Relaxed structures from a DFT study of Ge on Zr's site in Pb2ZrTiO6 (R3m)

They can include metastable forms and reference structures, such as a clean host or a free molecule. Learned potentials proposed many of the starting structures, and made any amorphous part.

A periodic cell (1 Ge, 36 O, 12 Pb, 6 Ti and 5 Zr atoms, charge -2), relaxed in DD-RSH-CAM:
60
Lattice="5.7339 -6.621 -4.7477 -2.867 8.2762 -4.7477 5.7339 6.621 4.7477" pbc="T T T"
O 2.99 0.121 -7.554
O 4.351 2.441 -7.577
Ti 2.817 1.641 -6.197
O 5.684 -1.647 -5.308
O 4.35 0.862 -5.306
O 2.99 3.34 -5.317
O 1.405 5.743 -5.295
O 4.246 5.925 -5.279
O 7.117 5.813 -5.248
Pb 5.709 3.31 -4.735
Pb 2.85 8.308 -4.608
Zr 2.804 4.94 -3.887
Zr 8.605 5.074 -3.895
Zr 5.702 -0.013 -3.844
Ge 0.13 9.943 -3.527
O 4.502 4.276 -2.985
O 4.171 -0.941 -2.877
O 7.2 -0.92 -2.867
O 5.788 1.769 -2.908
O 1.364 4.034 -2.855
O 7.179 4.067 -2.928
O 2.933 6.703 -2.881
O 4.215 9.071 -2.904
O 7.33 9.106 -2.816
O 1.466 8.914 -2.618
Pb 5.498 6.532 -2.486
Pb 5.973 -3.341 -2.403
Pb 8.535 1.709 -2.412
Pb -0.07 6.801 -2.381
Pb 2.853 1.707 -2.076
Ti 2.936 -1.751 -1.556
Ti 5.836 3.377 -1.552
Ti -0.107 3.397 -1.522
Ti 8.628 -1.651 -1.431
Ti 2.817 8.269 -1.384
O 4.38 2.774 -0.801
O 2.658 -0.216 -0.696
O 1.169 2.441 -0.653
O 5.857 5.053 -0.663
O 8.557 0.035 -0.589
O 7.175 2.511 -0.572
O 9.933 2.544 -0.601
O 4.332 7.379 -0.611
O 4.272 12.29 -0.643
O 1.492 7.361 -0.47
O 7.252 7.51 -0.469
O 2.944 9.843 -0.488
Pb 0.362 0.215 -0.028
Pb 8.533 4.946 -0.024
Pb 5.652 9.888 0.028
Pb 2.81 4.801 0.104
Zr 8.695 1.587 0.866
Zr 5.682 6.603 0.858
O 8.484 3.348 1.824
O 4.185 5.635 1.84
O 7.129 5.577 1.804
O 5.589 8.341 1.823
O 4.392 10.745 1.818
O 2.691 3.357 2.096
Pb 5.972 3.361 2.255

A periodic cell (1 Ge, 36 O, 12 Pb, 6 Ti and 5 Zr atoms, charge +1, net moment 1 μB), relaxed in DD-RSH-CAM:
60
Lattice="5.7339 -6.621 -4.7477 -2.867 8.2762 -4.7477 5.7339 6.621 4.7477" pbc="T T T"
O 4.327 2.459 -7.621
Ti 2.761 1.615 -6.194
O 4.38 5.731 -5.407
O 7.137 5.731 -5.394
O 5.614 -1.64 -5.313
O 4.283 0.818 -5.283
O 2.931 3.308 -5.303
O 1.479 5.882 -5.324
Pb 3.004 -1.532 -4.77
Pb 5.534 3.402 -4.808
Pb 2.817 8.232 -4.728
Zr 8.571 5.082 -3.95
Zr 2.752 4.921 -3.875
Zr 5.765 0.061 -3.801
Ge 0.054 9.62 -3.683
O 7.255 -1.04 -2.904
O 1.262 4.109 -2.869
O 7.128 4.107 -2.884
O 4.413 4.219 -2.937
O 2.955 6.712 -2.894
O 1.522 9.017 -2.882
O 4.24 9.061 -2.892
O 4.215 -0.812 -2.842
O 5.727 1.775 -2.787
O 8.664 6.741 -2.834
O 7.312 9.101 -2.844
Pb 8.746 1.892 -2.482
Pb 5.446 6.535 -2.482
Pb 5.857 -3.313 -2.416
Pb -0.146 6.596 -2.357
Pb 2.747 1.569 -2.306
Ti 2.852 -1.821 -1.575
Ti 5.974 3.383 -1.579
Ti 8.616 -1.51 -1.456
Ti -0.03 3.345 -1.497
Ti 2.839 8.223 -1.435
O 1.291 2.506 -0.639
O 4.456 2.468 -0.645
O 9.997 2.488 -0.584
O 7.25 2.569 -0.567
O 5.712 4.949 -0.567
O 4.287 7.439 -0.562
O 2.91 9.894 -0.598
O 8.605 -0.019 -0.51
O 1.449 7.418 -0.544
O 7.204 7.456 -0.486
O 4.379 12.467 -0.492
O 2.892 0.279 -0.375
Pb 0.145 0.196 0.023
Pb 2.799 4.767 -0.008
Pb 5.565 9.833 -0.023
Zr 8.616 1.655 0.901
Zr 5.719 6.53 0.907
O 3.056 3.036 1.51
O 5.603 8.328 1.832
O 4.27 10.655 1.824
O 8.62 3.432 1.946
O 4.187 5.598 1.853
O 7.279 5.855 1.989
Pb 5.483 3.131 2.231

A periodic cell (1 Ge, 36 O, 12 Pb, 6 Ti and 5 Zr atoms, charge +4), relaxed in DD-RSH-CAM:
60
Lattice="5.7339 -6.621 -4.7477 -2.867 8.2762 -4.7477 5.7339 6.621 4.7477" pbc="T T T"
Ti 2.73 1.644 -6.302
O 4.43 0.612 -5.646
O 3.097 3.261 -5.396
O 5.998 -1.825 -5.251
O 1.321 5.587 -5.349
O 7.042 5.656 -5.286
O 4.262 5.833 -5.294
Pb 2.883 -1.641 -4.771
Pb 5.702 3.469 -4.751
Pb 0.034 3.253 -4.735
Zr 5.711 -0.111 -3.907
Zr 2.862 4.866 -3.921
Zr 8.694 5.034 -3.845
O -1.173 8.775 -3.152
O 4.934 1.589 -2.967
O 1.382 9.164 -3.024
O 4.322 -1.146 -2.947
O 1.758 -0.253 -2.855
O 1.773 3.399 -2.929
O 2.095 6.524 -2.886
O 8.357 6.741 -2.892
O 7.289 -0.798 -2.819
O 7.138 3.946 -2.8
O -1.177 4.231 -2.814
O 4.483 4.362 -2.831
O 4.194 8.885 -2.822
O 7.284 9.185 -2.818
Pb 5.928 -3.333 -2.503
Pb 5.827 6.604 -2.52
Pb 8.591 1.732 -2.408
Pb 2.879 1.582 -2.269
Pb 0.247 7.364 -2.336
Ti 2.929 -1.789 -1.498
Ti -0.11 3.294 -1.478
Ti 8.555 -1.508 -1.398
Ti 5.743 3.446 -1.445
Ti 3.046 8.38 -1.347
O 3.175 0.091 -0.645
O 1.493 2.144 -0.593
O 6.993 2.35 -0.573
O 4.129 2.545 -0.583
O 8.656 0.001 -0.466
O 9.951 2.612 -0.517
O 4.289 7.407 -0.515
O 7.174 7.575 -0.55
O 1.409 7.661 -0.53
O 3.036 9.938 -0.479
O 4.282 12.641 -0.486
O 5.849 4.927 -0.441
Pb 0.12 -0.02 -0.14
Pb 5.599 0.121 -0.138
Pb 2.791 4.806 -0.047
Ge 2.867 1.652 0.683
Zr 8.526 1.681 0.964
Zr 5.673 6.648 0.956
O 2.734 3.172 1.661
O 8.299 3.482 1.872
O 5.407 8.356 1.931
O 4.311 5.578 1.985
Pb 5.337 3.295 2.266

A periodic cell (1 Ge, 36 O, 12 Pb, 6 Ti and 5 Zr atoms, charge +3, net moment 1 μB), relaxed in DD-RSH-CAM:
60
Lattice="5.7339 -6.621 -4.7477 -2.867 8.2762 -4.7477 5.7339 6.621 4.7477" pbc="T T T"
O 4.535 2.3 -7.773
O 1.688 2.556 -7.714
Ti 2.753 1.614 -6.254
O 4.17 0.589 -5.395
O 3.139 3.249 -5.399
O 5.794 -1.747 -5.336
O 7.091 5.682 -5.321
O 4.317 5.783 -5.329
O 1.303 5.71 -5.141
Pb 2.821 -1.399 -4.801
Pb 5.545 3.203 -4.785
Zr 5.707 -0.147 -3.885
Zr 2.929 4.937 -3.883
Zr 8.464 4.978 -3.887
O 5.023 1.61 -2.957
O -1.221 4.329 -2.964
O 1.741 -0.079 -2.861
O 1.845 3.478 -2.86
O 4.555 4.28 -2.864
O 8.599 6.755 -2.926
O 4.37 8.954 -2.87
O 1.672 9.198 -2.912
O 4.254 -1.079 -2.837
O 7.255 -0.915 -2.831
O 7.188 3.919 -2.764
O 2.874 6.666 -2.812
Pb 6.139 -3.481 -2.545
Pb -0.221 6.545 -2.505
Pb 5.493 6.741 -2.517
Pb 8.458 1.694 -2.447
Pb 2.889 1.698 -2.191
Ti 3.048 -1.797 -1.529
Ti -0.234 3.245 -1.533
Ti 8.635 -1.531 -1.41
Ti 5.728 3.458 -1.428
Ti 2.791 8.204 -1.448
O 1.055 2.119 -0.718
O 4.105 2.657 -0.624
O 9.776 2.67 -0.643
O 4.258 7.421 -0.571
O 7.091 7.566 -0.622
O 3.052 9.96 -0.562
O 4.22 12.869 -0.59
O 8.628 -0.008 -0.51
O 3.078 0.303 -0.482
O 6.95 2.34 -0.543
O 1.41 7.58 -0.462
O 5.798 4.944 -0.416
Pb 5.533 9.876 -0.111
Pb 0.405 0.009 0.001
Pb 5.844 0.062 -0.038
Pb 2.89 4.775 -0.015
Zr 8.65 1.714 0.921
Zr 5.627 6.707 0.915
Ge 3.097 1.456 0.962
O 2.768 3.08 1.617
O 5.257 8.461 1.784
O 4.258 5.622 1.931
O 8.388 3.437 2.028
Pb 5.617 3.237 2.316

A periodic cell (1 Ge, 36 O, 12 Pb, 6 Ti and 5 Zr atoms, charge +4), relaxed in DD-RSH-CAM:
60
Lattice="5.7339 -6.621 -4.7477 -2.867 8.2762 -4.7477 5.7339 6.621 4.7477" pbc="T T T"
O 3.967 2.674 -7.721
O 3.599 -0.083 -7.649
Ti 2.838 1.787 -6.261
O 4.5 1.081 -5.442
O 2.585 3.349 -5.407
O 1.494 6.165 -5.376
O 4.364 5.671 -5.263
O 7.184 5.81 -5.274
O 5.406 -1.571 -5.206
Pb 2.87 -1.394 -4.862
Pb 5.803 3.394 -4.829
Zr 8.671 4.887 -3.92
Zr 2.736 5.121 -3.915
Zr 5.838 0.128 -3.776
Ge -0.192 9.601 -3.671
O 0.735 1.666 -3.008
O 3.97 -0.025 -2.872
O 6.15 1.895 -2.922
O 3.644 3.617 -2.928
O 0.906 4.919 -2.879
O 0.966 8.473 -2.931
O 7.176 8.762 -2.893
O 3.171 -3.22 -2.808
O 7.015 4.358 -2.835
O 3.112 6.745 -2.815
O 7.164 -0.974 -2.725
O 4.123 9.206 -2.738
Pb 5.89 -3.279 -2.487
Pb 5.844 6.557 -2.465
Pb 8.675 1.642 -2.447
Pb 2.848 1.759 -2.199
Pb -0.056 6.668 -2.189
Ti 2.759 -1.913 -1.609
Ti 8.572 -1.527 -1.36
Ti 5.979 3.25 -1.435
Ti -0.141 3.474 -1.425
Ti 3.007 8.136 -1.414
O 1.509 2.941 -0.862
O 4.53 2.382 -0.774
O 7.372 7.252 -0.683
O 1.476 7.223 -0.621
O 2.612 9.824 -0.574
O 4.404 12.154 -0.623
O 2.548 0.468 -0.483
O 10.234 2.309 -0.521
O 7.353 2.564 -0.505
O 5.692 4.939 -0.53
O 8.517 -0.041 -0.42
O 4.379 7.598 -0.376
Pb 5.5 0.011 -0.087
Pb 2.988 4.612 -0.124
Pb 5.758 9.736 -0.053
Zr 5.76 6.461 0.934
Zr 8.565 1.614 0.979
O 3.039 2.945 1.603
O 7.22 5.523 1.93
O 4.276 10.298 1.854
O 4.229 5.755 2.022
Pb 5.498 3.201 2.293
Pb 5.687 6.7 4.619

A periodic cell (36 O, 12 Pb, 6 Ti and 6 Zr atoms), relaxed in HSE06:
60
Lattice="5.7339 -6.621 -4.7477 -2.867 8.2762 -4.7477 5.7339 6.621 4.7477" pbc="T T T"
O 4.238 2.445 -7.634
Ti 2.834 1.679 -6.231
O 5.734 -1.636 -5.343
O 4.285 0.825 -5.335
O 2.91 3.321 -5.325
O 1.402 5.796 -5.307
O 4.283 5.83 -5.331
O 7.139 5.798 -5.313
Pb 5.685 3.313 -4.744
Zr 5.714 0.01 -3.872
Zr 2.849 4.984 -3.859
Zr 8.564 4.982 -3.878
O 4.211 -0.889 -2.878
O 7.234 -0.851 -2.884
O 5.677 1.758 -2.885
O 7.12 4.032 -2.871
O 1.366 4.073 -2.867
O 4.408 4.14 -2.883
O 2.894 6.729 -2.878
O 8.642 6.726 -2.883
O 4.268 9.027 -2.896
O 1.549 9.084 -2.865
O 7.264 9.069 -2.874
Pb 5.853 -3.281 -2.423
Pb 2.854 1.655 -2.415
Pb 8.542 1.735 -2.418
Pb -0.125 6.597 -2.434
Pb 5.624 6.705 -2.432
Ti 2.9 -1.638 -1.481
Ti 8.623 -1.62 -1.483
Ti 0.003 3.315 -1.488
Ti 5.71 3.346 -1.479
Ti 2.819 8.299 -1.487
O 2.856 0.02 -0.58
O 8.582 0.01 -0.58
O 1.388 2.483 -0.563
O 4.274 2.526 -0.578
O 7.127 2.47 -0.569
O 10.004 2.537 -0.584
O 5.741 4.967 -0.568
O 4.289 7.445 -0.588
O 7.169 7.484 -0.568
O 2.921 9.945 -0.583
O 4.293 12.459 -0.582
O 1.452 7.491 -0.547
Pb 0.06 0.02 0.007
Pb 5.815 0.02 -0.004
Pb 2.846 4.988 0.001
Pb 8.555 5.006 0.004
Pb 5.687 9.962 -0.006
Zr 2.904 1.667 0.891
Zr 8.634 1.686 0.881
Zr 5.706 6.652 0.879
O 2.791 3.414 1.871
O 8.521 3.424 1.874
O 4.214 5.72 1.87
O 7.231 5.785 1.866
O 5.688 8.403 1.863
O 4.4 10.78 1.851
Pb 5.814 3.374 2.325

A periodic cell (36 O, 12 Pb, 6 Ti and 6 Zr atoms), relaxed in DD-RSH-CAM:
60
Lattice="5.7339 -6.621 -4.7477 -2.867 8.2762 -4.7477 5.7339 6.621 4.7477" pbc="T T T"
O 4.211 2.484 -7.626
Ti 2.796 1.685 -6.211
O 5.688 -1.637 -5.323
O 4.274 0.847 -5.321
O 2.894 3.328 -5.308
O 1.388 5.827 -5.277
O 4.285 5.817 -5.314
O 7.134 5.83 -5.302
Pb 5.614 3.306 -4.704
Pb -2.799 8.293 -4.709
Zr 5.682 0.012 -3.851
Zr 8.51 4.982 -3.855
Zr 2.806 4.994 -3.834
O 7.192 -0.868 -2.861
O 4.159 -0.847 -2.856
O 5.681 1.76 -2.871
O 4.367 4.125 -2.864
O 8.665 6.735 -2.868
O 4.26 9.053 -2.891
O 1.322 4.104 -2.848
O 7.076 4.056 -2.846
O 2.926 6.735 -2.845
O 1.538 9.076 -2.842
O 7.241 9.057 -2.847
Pb 5.888 -3.297 -2.384
Pb 2.809 1.636 -2.373
Pb 8.493 1.751 -2.371
Pb -0.214 6.561 -2.407
Pb 5.541 6.74 -2.41
Ti 2.893 -1.639 -1.458
Ti 8.604 -1.602 -1.462
Ti -0.021 3.318 -1.471
Ti 5.673 3.365 -1.461
Ti 2.772 8.303 -1.465
O 2.803 0.029 -0.562
O 8.537 0.016 -0.561
O 1.37 2.508 -0.554
O 4.26 2.511 -0.564
O 7.104 2.487 -0.555
O 9.99 2.527 -0.57
O 4.286 7.489 -0.573
O 2.893 9.959 -0.567
O 4.284 12.461 -0.567
O 5.685 4.972 -0.545
O 1.452 7.488 -0.517
O 7.168 7.482 -0.544
Pb 5.83 0.058 0.024
Pb 2.807 4.98 0.042
Pb 8.508 5.036 0.045
Pb 5.63 9.961 0.032
Zr 2.902 1.663 0.914
Zr 8.638 1.71 0.908
Zr 5.662 6.662 0.898
O 2.774 3.418 1.882
O 8.516 3.444 1.898
O 4.166 5.748 1.888
O 7.187 5.79 1.878
O 5.681 8.418 1.875
O 4.36 10.785 1.862
Pb 5.81 3.388 2.369
